Relaxed structures: SnSb2Te4

A second layer was laid on a sheet of SnSb2Te4, in different stackings. The atoms and the in-plane lattice relaxed, and the threefold axis kept the layers from sliding.

A sheet of SnSb2Te4, relaxed in rVV10:
7
Lattice="2.2011 -3.8124 0 2.2011 3.8124 0 0 0 24.2228" pbc="T T F"
Te 0 0 6.46
Sb 2.201 1.271 8.142
Te 2.201 -1.271 10.173
Sn 0 0 12.111
Te 2.201 1.271 14.05
Sb 2.201 -1.271 16.081
Te 0 0 17.763

A sheet of SnSb2Te4, two layers, parallel, Te over Sb, relaxed in rVV10:
14
Lattice="2.2033 -3.8162 0 2.2033 3.8162 0 0 0 37.9951" pbc="T T F"
Te 0 0 6.164
Sb 2.203 1.272 7.842
Te 2.203 -1.272 9.874
Sn 0 0 11.806
Te 2.203 1.272 13.748
Sb 2.203 -1.272 15.766
Te 0 0 17.462
Te 2.203 -1.272 20.533
Sb 0 0 22.229
Te 2.203 1.272 24.247
Sn 2.203 -1.272 26.189
Te 0 0 28.121
Sb 2.203 1.272 30.153
Te 2.203 -1.272 31.831

A sheet of SnSb2Te4, two layers, parallel, Te over Te, relaxed in rVV10:
14
Lattice="2.2004 -3.8111 0 2.2004 3.8111 0 0 0 38.6951" pbc="T T F"
Te 0 0 6.133
Sb 2.2 1.27 7.814
Te 2.2 -1.27 9.847
Sn 0 0 11.784
Te 2.2 1.27 13.725
Sb 2.2 -1.27 15.753
Te 0 0 17.447
Te 0 0 21.248
Sb 2.2 1.27 22.943
Te 2.2 -1.27 24.97
Sn 0 0 26.911
Te 2.2 1.27 28.848
Sb 2.2 -1.27 30.881
Te 0 0 32.562

A sheet of SnSb2Te4, two layers, turned 180°, Te over Te, relaxed in rVV10:
14
Lattice="2.2009 -3.8121 0 2.2009 3.8121 0 0 0 38.6951" pbc="T T F"
Te 0 0 6.127
Sb 2.201 1.271 7.807
Te 2.201 -1.271 9.84
Sn 0 0 11.775
Te 2.201 1.271 13.715
Sb 2.201 -1.271 15.74
Te 0 0 17.434
Te 0 0 21.261
Sb 2.201 -1.271 22.955
Te 2.201 1.271 24.98
Sn 0 0 26.92
Te 2.201 -1.271 28.856
Sb 2.201 1.271 30.888
Te 0 0 32.568

A sheet of SnSb2Te4, two layers, turned 180°, Te over a deeper Te, relaxed in rVV10:
14
Lattice="2.205 -3.8192 0 2.205 3.8192 0 0 0 37.9951" pbc="T T F"
Te 0 0 6.241
Sb 2.205 1.273 7.918
Te 2.205 -1.273 9.948
Sn 0 0 11.879
Te 2.205 1.273 13.819
Sb 2.205 -1.273 15.844
Te 0 0 17.537
Te 2.205 1.273 20.456
Sb 0 0 22.155
Te 2.205 -1.273 24.173
Sn 2.205 1.273 26.117
Te 0 0 28.046
Sb 2.205 -1.273 30.078
Te 2.205 1.273 31.754
